Relaxed structures from a DFT study of W on Zn's site in ZnInGaO4 (R3m)

They can include metastable forms and reference structures, such as a clean host or a free molecule. Learned potentials proposed many of the starting structures, and made any amorphous part.

A periodic cell (Ga9In9O36WZn8, charge +4), relaxed in r2SCAN:
63
Lattice="-4.966 -8.6013 0 4.966 -8.6013 0 -1.6553 -4.7785 8.5883" pbc="T T T"
Zn -0.023 -11.455 0.019
Zn -3.192 -5.67 0.029
Zn -1.652 -3.002 0.03
O -0.011 -15.437 0.337
O 3.432 -9.474 0.333
O -3.421 -9.492 0.352
O -1.663 -12.404 0.568
O 1.627 -12.408 0.574
O -0.023 -9.561 0.568
O -1.618 -6.69 0.572
O 1.628 -6.674 0.554
O 0.018 -3.857 0.573
O 0.007 -17.207 2.281
O -1.579 -14.369 2.366
O 1.59 -14.379 2.402
O -3.317 -11.39 2.441
O 3.316 -11.389 2.4
O -1.726 -8.633 2.443
O 1.723 -8.65 2.365
Ga -1.65 -12.419 2.528
Ga 1.647 -12.418 2.531
Ga -0.002 -9.563 2.529
Ga -1.659 -6.702 2.529
Ga 1.689 -6.709 2.501
Ga 0.009 -3.813 2.529
O 0.005 -11.47 2.566
O 0.014 -5.742 2.62
Ga -0.01 -15.284 2.719
Ga 3.299 -9.551 2.72
Ga -3.302 -9.562 2.77
O -3.211 -15.35 4.422
O -1.7 -12.464 4.456
O 1.734 -12.47 4.477
O -5.009 -12.388 4.485
O 0.012 -9.498 4.457
O -1.708 -6.67 4.486
O -1.599 -18.096 4.554
O -0.025 -15.374 4.553
O -3.377 -9.52 4.605
In 0.073 -5.777 5.324
In 1.598 -14.368 5.521
In -0.009 -11.463 5.467
In 3.309 -11.403 5.521
In -1.67 -14.335 5.604
In -3.318 -11.484 5.604
In -1.646 -8.587 5.604
In 1.647 -8.589 5.607
In -0.007 -17.199 5.781
O -3.377 -13.409 6.591
O 0.017 -13.362 6.595
O -1.641 -10.521 6.586
O 1.649 -10.537 6.597
O -0.008 -7.572 6.593
O -1.691 -16.226 6.665
O -4.995 -10.564 6.684
O -3.282 -7.594 6.684
O -1.646 -4.784 6.761
Zn -3.206 -13.323 8.53
Zn -0.146 -13.305 8.54
Zn -1.652 -10.515 8.535
Zn 1.519 -10.425 8.54
Zn 0.003 -7.766 8.531
W -1.645 -4.785 8.575

A periodic cell (Ga9In9O36WZn8, charge +3, atomic moments summing to 0.9 μB), relaxed in r2SCAN:
63
Lattice="-4.966 -8.6013 0 4.966 -8.6013 0 -1.6553 -4.7785 8.5883" pbc="T T T"
Zn -0.025 -11.447 0.006
Zn -3.254 -5.701 0.046
Zn -1.673 -2.958 0.03
W 0.012 -0.072 0.055
O -3.335 -9.491 0.33
O 3.334 -9.457 0.333
O -0.026 -15.432 0.493
O -1.654 -12.418 0.559
O 1.617 -12.415 0.564
O -0.015 -9.551 0.562
O -1.629 -6.683 0.567
O 1.625 -6.675 0.556
O 0.006 -3.838 0.563
O 0.006 -17.273 2.291
O -1.619 -14.351 2.413
O 1.616 -14.359 2.423
O -3.319 -11.405 2.428
O 3.307 -11.405 2.394
O -1.718 -8.632 2.449
O 1.709 -8.639 2.405
Ga -1.653 -12.418 2.522
Ga 1.644 -12.42 2.529
O 0.002 -11.466 2.55
Ga -0.002 -9.559 2.525
Ga -1.66 -6.699 2.527
Ga 1.669 -6.702 2.508
Ga 0.001 -3.813 2.527
Ga -0.011 -15.291 2.623
O 0.003 -5.734 2.598
Ga -3.292 -9.576 2.747
Ga 3.286 -9.568 2.711
O -3.258 -15.345 4.435
O -1.702 -12.44 4.446
O -0.012 -15.38 4.49
O 1.717 -12.457 4.473
O -5.006 -12.386 4.479
O 0.002 -9.51 4.457
O -1.702 -6.691 4.478
O -1.614 -18.134 4.557
O -3.371 -9.533 4.588
In 0.034 -5.762 5.39
In 1.611 -14.363 5.529
In -1.668 -14.342 5.544
In -0.013 -11.464 5.469
In -3.32 -11.483 5.599
In 3.303 -11.45 5.582
In -1.651 -8.594 5.599
In 1.642 -8.598 5.598
In -0.014 -17.204 5.741
O -1.689 -16.222 6.646
O -3.35 -13.406 6.573
O -0.012 -13.367 6.564
O -1.646 -10.521 6.593
O 1.633 -10.535 6.607
O -0.011 -7.597 6.602
O -4.989 -10.557 6.686
O -3.297 -7.614 6.669
O -1.659 -4.808 6.719
Zn -3.213 -13.32 8.519
Zn -0.124 -13.31 8.521
Zn -1.656 -10.506 8.544
Zn 1.566 -10.466 8.56
Zn 0.011 -7.738 8.55

A periodic cell (Ga9In9O36WZn8, charge +3, atomic moments summing to 0.9 μB), relaxed in r2SCAN:
63
Lattice="-4.966 -8.6013 0 4.966 -8.6013 0 -1.6553 -4.7785 8.5883" pbc="T T T"
Zn -0.028 -11.469 0.012
Zn -3.235 -5.676 0.047
W -4.889 -8.582 0.087
Zn -1.651 -2.945 0.058
O -3.374 -9.583 0.338
O -0.074 -15.361 0.379
O 3.413 -9.47 0.52
O -1.659 -12.424 0.579
O 1.63 -12.398 0.576
O 0.001 -9.574 0.57
O -1.639 -6.695 0.572
O 1.637 -6.682 0.559
O 0.01 -3.856 0.579
O 0.073 -17.183 2.314
O -1.595 -14.361 2.429
O 1.608 -14.362 2.41
O 3.314 -11.429 2.442
O -1.71 -8.633 2.429
O 1.686 -8.628 2.436
Ga -1.653 -12.426 2.543
Ga 1.649 -12.418 2.542
O -3.31 -11.403 2.457
Ga -0.001 -9.568 2.534
Ga -1.658 -6.7 2.537
Ga 1.68 -6.698 2.512
Ga 0.01 -3.819 2.542
O 0.001 -11.477 2.566
Ga 3.308 -9.55 2.629
O 0.007 -5.742 2.586
Ga 0.001 -15.269 2.704
Ga -3.28 -9.569 2.761
O -3.245 -15.313 4.443
O -1.581 -18.107 4.501
O 1.72 -12.466 4.485
O -4.984 -12.395 4.492
O -1.693 -12.45 4.478
O -0.012 -9.512 4.461
O -1.697 -6.679 4.486
O 0.007 -15.348 4.558
O -3.353 -9.523 4.605
In 0.043 -5.757 5.418
In -0.003 -11.465 5.486
In 3.316 -11.425 5.536
In -1.667 -14.334 5.6
In 1.645 -14.343 5.581
In -3.316 -11.483 5.622
In -1.643 -8.582 5.621
In 1.655 -8.585 5.551
In -0.001 -17.192 5.753
O -3.353 -13.402 6.618
O 0.011 -13.363 6.612
O -1.639 -10.519 6.604
O 1.648 -10.508 6.571
O 0.008 -7.603 6.591
O -1.688 -16.235 6.65
O -4.989 -10.542 6.685
O -3.283 -7.6 6.7
O -1.632 -4.762 6.744
Zn 1.539 -10.444 8.522
Zn 0.005 -7.774 8.537
Zn -3.218 -13.349 8.567
Zn -0.093 -13.333 8.563
Zn -1.658 -10.524 8.562

A periodic cell (Ga25In25O100WZn24, charge +4), relaxed in r2SCAN:
175
Lattice="-8.2766 -4.7785 8.5883 0 9.557 8.5883 -8.2766 4.7785 -8.5883" pbc="T T T"
O -8.27 4.777 -6.285
Ga -9.931 3.818 -5.79
Ga -6.612 3.821 -5.786
Ga -8.269 6.695 -5.79
O -9.857 3.862 -3.959
O -6.683 3.862 -3.956
O -8.269 6.611 -3.959
In -13.217 1.92 -3.074
In -3.319 1.92 -3.067
In -8.269 10.492 -3.073
In -9.916 1.893 -2.93
In -6.621 1.894 -2.929
In -11.589 4.793 -2.927
In -4.947 4.793 -2.93
In -9.942 7.646 -2.927
In -6.594 7.648 -2.93
In -8.268 4.778 -2.724
O -8.27 2.82 -1.864
O -11.6 2.854 -1.94
O -4.938 2.855 -1.938
O -9.962 5.756 -1.864
O -6.573 5.758 -1.864
O -8.267 8.624 -1.938
Zn -13.065 0.066 -0.079
Zn -3.48 0.071 -0.068
Zn -14.743 2.979 -0.073
Zn -1.798 2.983 -0.069
Zn -9.951 11.282 -0.073
Zn -6.587 11.286 -0.079
Zn -11.556 2.88 0.032
Zn -4.986 2.882 0.033
Zn -8.271 8.575 0.035
Zn -8.269 2.843 0.108
Zn -9.942 5.744 0.109
Zn -6.592 5.746 0.11
O -13.251 1.898 0.56
O -9.946 1.883 0.579
O -6.593 1.882 0.58
O -3.291 1.904 0.563
O -11.613 4.773 0.578
O -8.267 4.777 0.571
O -4.922 4.774 0.581
O -9.939 7.677 0.579
O -6.601 7.679 0.579
O -8.267 10.534 0.561
O -13.325 -0.044 2.428
O -3.217 -0.045 2.417
O -14.972 2.812 2.418
O -1.566 2.813 2.417
O -9.92 11.564 2.42
O -6.622 11.567 2.428
Ga -11.594 -0.967 2.541
Ga -4.951 -0.969 2.541
Ga -8.272 -0.947 2.519
O -9.947 -0.013 2.518
O -6.596 -0.014 2.515
Ga -13.263 1.895 2.547
Ga -9.939 1.904 2.542
Ga -6.603 1.903 2.543
Ga -3.275 1.894 2.549
O -11.618 2.845 2.513
O -4.923 2.845 2.518
O -8.27 2.855 2.5
Ga -14.906 4.774 2.538
Ga -11.592 4.771 2.542
Ga -8.27 4.778 2.543
Ga -4.947 4.771 2.542
Ga -1.634 4.776 2.541
O -13.255 5.721 2.513
O -9.934 5.739 2.497
O -6.605 5.74 2.5
O -3.283 5.724 2.519
Ga -13.228 7.64 2.521
Ga -3.314 7.641 2.52
Ga -9.926 7.659 2.543
Ga -6.616 7.661 2.543
O -11.581 8.623 2.516
O -8.271 8.644 2.513
O -4.959 8.626 2.517
Ga -11.587 10.526 2.539
Ga -8.271 10.545 2.548
Ga -4.958 10.529 2.542
O -11.628 -0.926 4.487
O -8.27 -0.885 4.463
O -4.906 -0.924 4.483
O -13.285 1.883 4.485
O -9.933 1.921 4.479
O -6.607 1.922 4.478
O -3.251 1.881 4.485
O -14.888 4.719 4.482
O -1.65 4.716 4.484
O -11.574 4.765 4.479
O -8.271 4.778 4.476
O -4.965 4.765 4.479
O -13.171 7.607 4.464
O -9.911 7.646 4.479
O -6.628 7.648 4.479
O -3.366 7.61 4.465
O -11.527 10.54 4.482
O -5.009 10.539 4.487
O -8.27 10.57 4.485
In -8.271 -2.772 5.427
In -14.809 8.554 5.419
In -1.731 8.554 5.428
In -9.932 0.03 5.545
In -6.605 0.031 5.54
In -4.96 2.867 5.548
In -13.213 5.71 5.542
In -3.327 5.709 5.542
In -11.548 8.593 5.542
In -4.989 8.593 5.545
In -11.578 2.868 5.551
In -8.269 2.875 5.555
In -9.918 5.73 5.557
In -6.621 5.729 5.554
In -8.27 8.599 5.55
O -9.91 -1.92 6.59
O -6.625 -1.919 6.584
O -11.561 0.969 6.64
O -8.268 0.958 6.612
O -4.976 0.97 6.64
O -13.214 3.832 6.641
O -9.924 3.822 6.614
O -6.614 3.822 6.611
O -3.325 3.829 6.64
O -14.892 6.705 6.581
O -11.579 6.689 6.613
O -8.269 6.69 6.614
O -4.962 6.687 6.613
O -1.648 6.702 6.584
O -13.25 9.549 6.581
O -9.922 9.534 6.641
O -6.617 9.533 6.641
O -3.288 9.548 6.591
Zn -11.569 0.985 8.609
Zn -8.268 0.998 8.565
Zn -4.967 0.982 8.611
Zn -13.206 3.819 8.611
Zn -9.912 3.83 8.568
Zn -6.627 3.828 8.56
Zn -3.333 3.816 8.61
Zn -11.545 6.67 8.566
Zn -8.271 6.676 8.565
Zn -4.998 6.666 8.564
Zn -9.906 9.533 8.61
Zn -6.634 9.533 8.612
O -8.267 -3.013 8.907
O -15.012 8.672 8.905
O -1.522 8.67 8.906
O -9.898 0.012 9.164
O -6.641 0.008 9.161
O -11.555 2.882 9.165
O -8.267 2.884 9.174
O -4.987 2.882 9.166
O -9.914 5.727 9.173
O -6.63 5.723 9.174
O -13.216 5.754 9.164
O -3.327 5.752 9.162
O -11.587 8.575 9.164
O -8.271 8.571 9.165
O -4.956 8.57 9.164
Ga -8.271 2.877 11.118
Ga -9.918 5.729 11.118
Ga -6.625 5.728 11.118
O -8.269 0.971 11.155
O -9.929 3.821 11.179
O -6.611 3.819 11.195
O -11.568 6.682 11.156
O -8.271 6.693 11.181
O -4.975 6.679 11.158
O -8.273 2.899 13.114
O -9.897 5.718 13.115
O -6.645 5.72 13.115
O -8.27 4.778 15.339
W -8.268 4.776 17.151

A periodic cell (Ga25In25O100WZn24, charge +3, atomic moments summing to 0.9 μB), relaxed in r2SCAN:
175
Lattice="-8.2766 -4.7785 8.5883 0 9.557 8.5883 -8.2766 4.7785 -8.5883" pbc="T T T"
O -8.273 4.707 -6.288
Ga -8.276 6.703 -5.938
Ga -9.956 3.806 -5.84
Ga -6.599 3.808 -5.828
O -8.276 6.607 -4.061
O -9.88 3.849 -3.994
O -6.674 3.851 -3.986
In -13.232 1.922 -3.067
In -3.325 1.922 -3.068
In -8.279 10.501 -3.052
In -11.601 4.793 -2.952
In -9.943 7.644 -2.995
In -6.613 7.643 -2.993
In -9.926 1.9 -2.946
In -6.628 1.898 -2.945
In -4.953 4.793 -2.946
In -8.278 4.787 -2.807
O -11.601 2.862 -1.95
O -8.278 8.6 -1.968
O -8.277 2.839 -1.893
O -4.954 2.862 -1.947
O -9.959 5.76 -1.905
O -6.596 5.76 -1.902
Zn -13.085 0.065 -0.083
Zn -3.467 0.068 -0.077
Zn -6.583 11.343 -0.052
Zn -14.807 2.941 -0.036
Zn -11.567 2.883 0.022
Zn -4.987 2.883 0.023
Zn -1.745 2.943 -0.04
Zn -8.277 8.583 0.006
Zn -9.963 11.338 -0.037
Zn -8.277 2.855 0.079
Zn -9.945 5.748 0.069
Zn -6.61 5.748 0.071
W -8.274 14.274 0.064
O -8.27 10.533 0.549
O -13.249 1.907 0.561
O -9.946 1.891 0.572
O -6.608 1.891 0.573
O -3.303 1.911 0.563
O -11.61 4.781 0.57
O -8.278 4.783 0.565
O -4.945 4.782 0.571
O -9.94 7.674 0.57
O -6.613 7.674 0.571
O -13.308 -0.036 2.445
O -3.25 -0.035 2.447
O -9.932 11.544 2.401
O -6.618 11.546 2.414
Ga -11.59 -0.963 2.535
Ga -8.277 -0.955 2.531
Ga -4.965 -0.964 2.536
O -9.942 -0.01 2.521
O -6.611 -0.009 2.52
Ga -13.254 1.903 2.538
Ga -9.938 1.906 2.539
Ga -6.615 1.906 2.54
Ga -3.299 1.904 2.539
O -14.934 2.846 2.459
O -1.618 2.847 2.465
O -11.607 2.855 2.512
O -8.277 2.862 2.499
O -4.947 2.856 2.513
Ga -14.906 4.785 2.536
Ga -11.594 4.777 2.536
Ga -8.277 4.781 2.538
Ga -4.959 4.777 2.538
Ga -1.647 4.786 2.537
O -13.254 5.73 2.511
O -9.937 5.741 2.5
O -6.616 5.741 2.5
O -3.298 5.73 2.511
Ga -13.241 7.645 2.524
Ga -3.312 7.645 2.526
Ga -9.931 7.657 2.534
Ga -6.621 7.657 2.533
O -11.588 8.616 2.519
O -8.276 8.637 2.51
O -4.963 8.617 2.52
Ga -11.598 10.519 2.532
Ga -8.274 10.537 2.532
Ga -4.955 10.521 2.532
O -11.625 -0.931 4.484
O -8.278 -0.925 4.481
O -4.932 -0.933 4.484
O -13.27 1.883 4.479
O -9.937 1.918 4.48
O -6.619 1.917 4.481
O -3.285 1.883 4.479
O -14.9 4.747 4.482
O -1.656 4.749 4.483
O -11.583 4.771 4.478
O -8.278 4.78 4.476
O -4.971 4.773 4.479
O -13.209 7.623 4.47
O -9.919 7.649 4.474
O -6.636 7.649 4.474
O -3.343 7.624 4.473
O -11.538 10.546 4.471
O -5.016 10.544 4.473
O -8.278 10.569 4.47
In -8.278 -2.819 5.504
In -9.935 0.019 5.547
In -6.62 0.018 5.549
In -11.584 2.869 5.55
In -4.971 2.869 5.549
In -13.226 5.72 5.544
In -3.327 5.72 5.548
In -14.851 8.574 5.475
In -11.564 8.596 5.525
In -8.277 8.601 5.544
In -4.991 8.596 5.526
In -1.705 8.573 5.488
In -8.279 2.875 5.554
In -9.926 5.732 5.553
In -6.629 5.733 5.552
O -9.927 -1.921 6.607
O -6.627 -1.921 6.611
O -11.57 0.968 6.636
O -8.278 0.958 6.613
O -4.984 0.967 6.634
O -13.234 3.825 6.621
O -9.934 3.825 6.615
O -6.622 3.825 6.612
O -3.321 3.823 6.623
O -14.898 6.701 6.595
O -11.585 6.694 6.607
O -8.278 6.694 6.612
O -4.971 6.694 6.608
O -1.656 6.698 6.607
O -9.928 9.54 6.627
O -6.628 9.539 6.628
O -13.233 9.56 6.568
O -3.323 9.561 6.574
Zn -11.575 0.975 8.605
Zn -8.277 0.994 8.572
Zn -4.979 0.974 8.603
Zn -13.221 3.814 8.59
Zn -9.924 3.829 8.574
Zn -6.63 3.829 8.569
Zn -3.333 3.812 8.591
Zn -11.551 6.675 8.565
Zn -8.277 6.681 8.572
Zn -5.002 6.675 8.566
Zn -9.911 9.542 8.598
Zn -6.643 9.542 8.6
O -14.921 8.686 8.893
O -1.632 8.692 8.911
O -8.279 -2.993 9.107
O -9.908 0.005 9.158
O -6.646 0.006 9.157
O -11.572 2.878 9.159
O -8.275 2.883 9.164
O -4.985 2.878 9.16
O -13.216 5.742 9.154
O -9.922 5.73 9.164
O -6.633 5.727 9.164
O -3.34 5.739 9.154
O -11.584 8.583 9.158
O -8.278 8.582 9.163
O -4.97 8.583 9.158
O -8.276 0.971 11.134
Ga -8.277 2.877 11.12
O -9.932 3.824 11.144
Ga -9.922 5.73 11.121
Ga -6.632 5.73 11.12
O -11.573 6.686 11.14
O -8.277 6.69 11.143
O -4.98 6.685 11.139
O -6.621 3.824 11.153
O -8.281 2.891 13.101
O -9.91 5.722 13.104
O -6.647 5.725 13.102
O -8.282 4.774 15.324

A periodic cell (Ga9In9O36WZn8, charge +4), relaxed in HSE06:
63
Lattice="-4.966 -8.6013 0 4.966 -8.6013 0 -1.6553 -4.7785 8.5883" pbc="T T T"
Zn -0.02 -11.457 0.021
Zn -3.193 -5.671 0.023
Zn -1.651 -3.001 0.023
O -0.01 -15.454 0.33
O -3.437 -9.483 0.339
O 3.446 -9.468 0.328
O -1.667 -12.408 0.575
O 1.636 -12.414 0.581
O -0.021 -9.556 0.575
O -1.623 -6.693 0.576
O 1.635 -6.679 0.552
O 0.017 -3.851 0.576
O 0.007 -17.207 2.282
O -1.578 -14.372 2.379
O 1.587 -14.379 2.416
O 3.315 -11.387 2.415
O 1.726 -8.65 2.378
Ga -1.65 -12.42 2.534
Ga 1.645 -12.418 2.535
O -3.319 -11.389 2.453
Ga -0.001 -9.563 2.534
O -1.728 -8.633 2.455
Ga -1.662 -6.701 2.532
Ga 1.687 -6.708 2.495
Ga 0.007 -3.812 2.532
O 0.005 -11.471 2.563
O 0.012 -5.741 2.609
Ga -0.011 -15.284 2.731
Ga 3.299 -9.551 2.732
Ga -3.3 -9.563 2.78
O -3.218 -15.345 4.42
O -1.695 -12.459 4.46
O 1.731 -12.467 4.483
O -5.011 -12.396 4.491
O 0.011 -9.505 4.461
O -1.702 -6.665 4.491
O -1.597 -18.096 4.56
O -0.025 -15.374 4.559
O -3.376 -9.52 4.609
In 0.078 -5.779 5.326
In 1.597 -14.368 5.515
In -0.01 -11.462 5.472
In 3.31 -11.401 5.516
In -1.672 -14.336 5.595
In -3.317 -11.484 5.597
In -1.644 -8.588 5.597
In 1.647 -8.586 5.596
In -0.006 -17.199 5.778
O -3.37 -13.407 6.579
O 0.013 -13.365 6.582
O -1.643 -10.519 6.579
O 1.649 -10.531 6.582
O -0.006 -7.579 6.581
O -1.69 -16.226 6.658
O -4.992 -10.562 6.671
O -3.28 -7.598 6.671
O -1.653 -4.78 6.771
Zn -3.206 -13.323 8.525
Zn -0.144 -13.308 8.531
Zn -1.653 -10.515 8.538
Zn 1.521 -10.425 8.532
Zn 0.003 -7.766 8.526
W -1.648 -4.783 8.572

A periodic cell (Ga9In9O36WZn8, charge +3, net moment 1 μB), relaxed in HSE06:
63
Lattice="-4.966 -8.6013 0 4.966 -8.6013 0 -1.6553 -4.7785 8.5883" pbc="T T T"
Zn -0.018 -11.452 0.002
Zn -3.247 -5.702 0.035
Zn -1.673 -2.968 0.019
W -4.957 -8.668 0.066
O -3.352 -9.489 0.317
O 3.349 -9.46 0.327
O -0.022 -15.432 0.5
O -1.655 -12.422 0.566
O 1.625 -12.421 0.571
O -0.012 -9.551 0.568
O -1.632 -6.692 0.571
O 1.63 -6.683 0.555
O 0.005 -3.833 0.568
O 0.004 -17.273 2.285
O -1.621 -14.351 2.432
O 1.615 -14.357 2.436
O -3.321 -11.402 2.439
O 3.304 -11.403 2.408
O 1.71 -8.642 2.421
Ga -1.654 -12.418 2.527
Ga 1.642 -12.418 2.533
O 0.001 -11.466 2.547
Ga -0.003 -9.561 2.53
O -1.722 -8.633 2.463
Ga -1.661 -6.697 2.53
Ga 1.666 -6.703 2.505
Ga -0.004 -3.813 2.53
Ga -0.012 -15.282 2.625
O 0.002 -5.734 2.579
Ga 3.283 -9.57 2.721
Ga -3.293 -9.576 2.755
O -3.269 -15.338 4.436
O -0.011 -15.38 4.49
O 1.714 -12.453 4.479
O -5.009 -12.397 4.484
O -1.698 -12.433 4.451
O 0.001 -9.517 4.462
O -1.692 -6.68 4.485
O -1.613 -18.133 4.559
O -3.37 -9.534 4.589
In 0.038 -5.761 5.408
In 1.612 -14.362 5.521
In -1.67 -14.342 5.531
In -0.013 -11.464 5.479
In -3.322 -11.483 5.595
In 3.304 -11.446 5.575
In -1.65 -8.592 5.594
In 1.642 -8.595 5.589
In -0.013 -17.201 5.732
O -0.014 -13.375 6.548
O -1.686 -16.222 6.632
O -3.342 -13.403 6.563
O -1.65 -10.518 6.585
O 1.638 -10.528 6.597
O -0.009 -7.605 6.591
O -4.989 -10.552 6.671
O -3.299 -7.613 6.653
O -1.666 -4.786 6.741
Zn -3.21 -13.324 8.513
Zn -0.121 -13.316 8.508
Zn -1.657 -10.507 8.547
Zn 0.011 -7.749 8.544
Zn 1.566 -10.467 8.556

A periodic cell (Ga9In9O36WZn8, charge +2), relaxed in HSE06:
63
Lattice="-4.966 -8.6013 0 4.966 -8.6013 0 -1.6553 -4.7785 8.5883" pbc="T T T"
Zn -0.009 -11.436 0
Zn -3.272 -5.724 0.036
Zn -1.669 -2.93 0.002
W 0.002 -0.103 0.063
O -3.303 -9.461 0.231
O 3.295 -9.441 0.206
O -1.647 -12.425 0.548
O 1.635 -12.425 0.548
O -0.014 -15.445 0.609
O -0.003 -9.523 0.556
O -1.634 -6.681 0.567
O 1.642 -6.675 0.551
O 0.004 -3.816 0.555
O -0.003 -17.31 2.266
O -3.316 -11.391 2.412
O 3.302 -11.386 2.393
O 1.729 -8.637 2.43
O -1.643 -14.317 2.477
O 1.646 -14.319 2.473
Ga -1.652 -12.4 2.509
Ga 1.655 -12.403 2.522
O 0.012 -11.453 2.5
Ga 0.007 -9.549 2.515
O -1.722 -8.636 2.459
Ga -1.657 -6.69 2.525
Ga 1.668 -6.692 2.504
O 0.006 -5.722 2.535
Ga -0.003 -3.801 2.515
Ga -0.004 -15.262 2.611
Ga -3.304 -9.57 2.739
Ga 3.299 -9.565 2.74
O -3.288 -15.342 4.437
O -1.687 -12.392 4.43
O -0.003 -15.385 4.483
O -5 -12.394 4.464
O 1.712 -12.428 4.473
O 0.012 -9.525 4.452
O -1.672 -6.703 4.468
O -1.608 -18.147 4.577
O -3.372 -9.541 4.58
In 0.033 -5.762 5.448
In 1.63 -14.361 5.514
In -1.67 -14.335 5.48
In -0.006 -11.459 5.48
In -3.316 -11.482 5.579
In 3.311 -11.483 5.597
In -1.643 -8.598 5.581
In 1.649 -8.598 5.593
In -0.012 -17.206 5.736
O -3.31 -13.392 6.532
O -0.029 -13.369 6.504
O -1.681 -16.213 6.625
O -1.646 -10.515 6.587
O 1.654 -10.535 6.606
O -3.294 -7.635 6.632
O 0 -7.634 6.592
O -4.989 -10.565 6.671
O -1.645 -4.839 6.663
Zn -3.208 -13.306 8.483
Zn -0.119 -13.294 8.461
Zn 0.014 -7.715 8.549
Zn -1.655 -10.49 8.559
Zn 1.602 -10.488 8.564

A periodic cell (Ga9In9O36WZn8, charge +4), relaxed in DD-RSH-CAM:
63
Lattice="-4.966 -8.6013 0 4.966 -8.6013 0 -1.6553 -4.7785 8.5883" pbc="T T T"
Zn -0.019 -11.458 0.022
Zn -3.198 -5.675 0.019
Zn -1.651 -2.995 0.019
O -0.009 -15.467 0.335
O -3.453 -9.474 0.334
O 3.458 -9.462 0.333
O -1.672 -12.41 0.582
O 1.644 -12.418 0.588
O -0.021 -9.55 0.582
O -1.629 -6.693 0.584
O 1.638 -6.68 0.56
O 0.015 -3.845 0.584
O 0.006 -17.207 2.293
O -1.578 -14.373 2.392
O 1.587 -14.381 2.427
O 3.316 -11.386 2.426
O 1.727 -8.649 2.391
Ga -1.648 -12.418 2.535
Ga 1.645 -12.418 2.536
O 0.007 -11.472 2.546
O -3.321 -11.388 2.462
Ga -0.001 -9.566 2.535
O -1.73 -8.633 2.464
Ga -1.662 -6.701 2.534
Ga 1.688 -6.709 2.498
Ga 0.006 -3.811 2.534
O 0.012 -5.741 2.595
Ga -0.01 -15.283 2.736
Ga 3.298 -9.552 2.737
Ga -3.299 -9.564 2.787
O -3.225 -15.341 4.423
O -1.69 -12.455 4.457
O 1.728 -12.466 4.483
O -5.013 -12.403 4.493
O 0.01 -9.511 4.457
O -1.697 -6.66 4.493
O -1.598 -18.101 4.56
O -0.021 -15.37 4.56
O -3.374 -9.521 4.608
In 0.078 -5.779 5.327
In 1.601 -14.366 5.51
In -0.01 -11.462 5.473
In 3.31 -11.406 5.511
In -1.672 -14.335 5.587
In -3.316 -11.484 5.589
In -1.644 -8.588 5.589
In 1.646 -8.587 5.588
In -0.006 -17.199 5.769
O -1.689 -16.227 6.646
O -3.363 -13.405 6.566
O 0.011 -13.367 6.57
O -1.645 -10.518 6.575
O 1.65 -10.528 6.571
O -0.004 -7.586 6.567
O -4.991 -10.559 6.656
O -3.283 -7.6 6.656
O -1.662 -4.774 6.789
Zn -3.21 -13.323 8.525
Zn -0.139 -13.31 8.531
Zn -1.654 -10.514 8.55
Zn 1.525 -10.428 8.532
Zn 0.001 -7.763 8.526
W -1.65 -4.781 8.574

A periodic cell (Ga9In9O36WZn8, charge +3, net moment 1 μB), relaxed in DD-RSH-CAM:
63
Lattice="-4.966 -8.6013 0 4.966 -8.6013 0 -1.6553 -4.7785 8.5883" pbc="T T T"
Zn -0.017 -11.455 0.003
Zn -3.245 -5.702 0.035
Zn -1.672 -2.968 0.018
W -4.96 -8.661 0.071
O -3.364 -9.483 0.32
O 3.358 -9.459 0.332
O -0.02 -15.434 0.507
O -1.657 -12.422 0.575
O 1.628 -12.422 0.58
O -0.012 -9.551 0.576
O -1.632 -6.693 0.581
O 1.63 -6.684 0.565
O 0.005 -3.832 0.577
O 0.003 -17.272 2.288
O -1.62 -14.353 2.435
O 1.614 -14.358 2.438
O -3.321 -11.402 2.444
O 3.304 -11.402 2.412
O 1.711 -8.643 2.426
Ga -1.653 -12.418 2.529
Ga 1.642 -12.419 2.535
O 0.002 -11.468 2.543
Ga -0.003 -9.564 2.531
O -1.722 -8.633 2.468
Ga -1.662 -6.696 2.534
Ga 1.666 -6.703 2.509
Ga -0.004 -3.814 2.533
Ga -0.011 -15.279 2.628
O 0.001 -5.734 2.576
Ga 3.283 -9.571 2.723
Ga -3.293 -9.577 2.756
O -3.27 -15.335 4.436
O -1.695 -12.433 4.449
O -0.01 -15.375 4.487
O 1.714 -12.454 4.479
O -5.011 -12.401 4.486
O 0.001 -9.521 4.46
O -1.69 -6.676 4.488
O -1.615 -18.135 4.555
O -3.367 -9.536 4.585
In 0.041 -5.763 5.409
In 1.609 -14.363 5.519
In -1.67 -14.342 5.527
In -0.013 -11.464 5.478
In -3.321 -11.483 5.588
In 3.304 -11.442 5.57
In -1.65 -8.593 5.587
In 1.642 -8.595 5.58
In -0.013 -17.201 5.717
O -0.015 -13.376 6.539
O -1.683 -16.225 6.619
O -3.337 -13.399 6.554
O -1.652 -10.517 6.576
O 1.638 -10.525 6.587
O -3.302 -7.618 6.64
O -0.008 -7.611 6.58
O -4.987 -10.547 6.659
O -1.671 -4.781 6.749
Zn -3.213 -13.326 8.517
Zn -0.118 -13.317 8.513
Zn 0.01 -7.748 8.546
Zn -1.658 -10.508 8.552
Zn 1.565 -10.468 8.559
